Monoclinic VAu4Zn9 from first principles

The starting structure is that of FeZn13 (C2/m), with Fe replaced by V, and the Zn on one of its sites replaced by Au.

VASP relaxed the atoms and the lattice in PBE, with PBE PAW potentials (V_pv, Zn, Au), a 520 eV cutoff, Gaussian smearing of 0.1 eV and 4×4×5 k-points along the computed cell's own vectors. The spins are collinear and spin–orbit coupling is left out, so no moment has an orbital part. An atom's moment is the part within a sphere round it, so the atoms' moments needn't add up to the cell's. In a test, such moments on V to Ni lay typically 0.2 to 0.4 μB from measured ordered moments. In a test, a search of spin orders like the one below ended with antiparallel spins for three in four known antiferromagnets, and with parallel ones for seven in eight ferromagnets.

Computing times, on virtual CPUs of a shared Intel Xeon server
Method | k-points | Work | Runs | Total CPU time
PBE (VASP) | 4×4×5 | 1 cell of 14 atoms, relaxed | 7 | 10 h
A total includes any relaxation, mostly from another method's geometry, and further runs for band edges, spin states, other properties or references, whose cells and meshes can differ.

The PBE formation energy is against the pure elements, each relaxed by the same method, and has no fitted corrections. In a test on known compounds, such values lay typically 0.05 eV per atom from measured enthalpies, and over 0.18 in one case of ten. It doesn't show whether the crystal is stable against other compounds.

Net spin moment of the 14-atom cell: PBE gives 1.49 μB
Formation energy: PBE gives −0.099 eV/atom
Volume: PBE gives 16.29 Å³ per atom

In PBE the state given has parallel spins, and no gap or one of under 0.1 eV. Its spins started with sizes of 2.5 μB on V. The crystal was first relaxed from a start with parallel spins, and two other patterns of signs were then tried at that geometry. The first state is the one given. The nearest other had antiparallel spins that cancel, and lay within 1 meV per atom of V of it, above or below. So small a difference leaves the true order open. The relaxation kept the symmetry of the atoms and their starting spins. Any distortions of under 0.02 Å were then averaged out.

The crystal is monoclinic, C2/m (No. 12), with a = 11.093 Å, b = 7.531 Å, c = 5.519 Å, β = 98.4°. These and the sites are of the conventional cell, and the computed one has 14 atoms.

Element | Site | Position | Spin moment in PBE (μB)
V | 2c | 0, 0, 1/2 | 1.40
Zn | 2a | 0, 0, 0 | −0.01
Zn | 4i | 0.3808, 0, 0.0456 | −0.01
Zn | 4i | 0.2123, 0, 0.3363 | −0.01
Zn | 8j | 0.0727, 0.3035, 0.3132 | 0.00
Au | 8j | 0.3226, 0.3069, 0.2276 | 0.01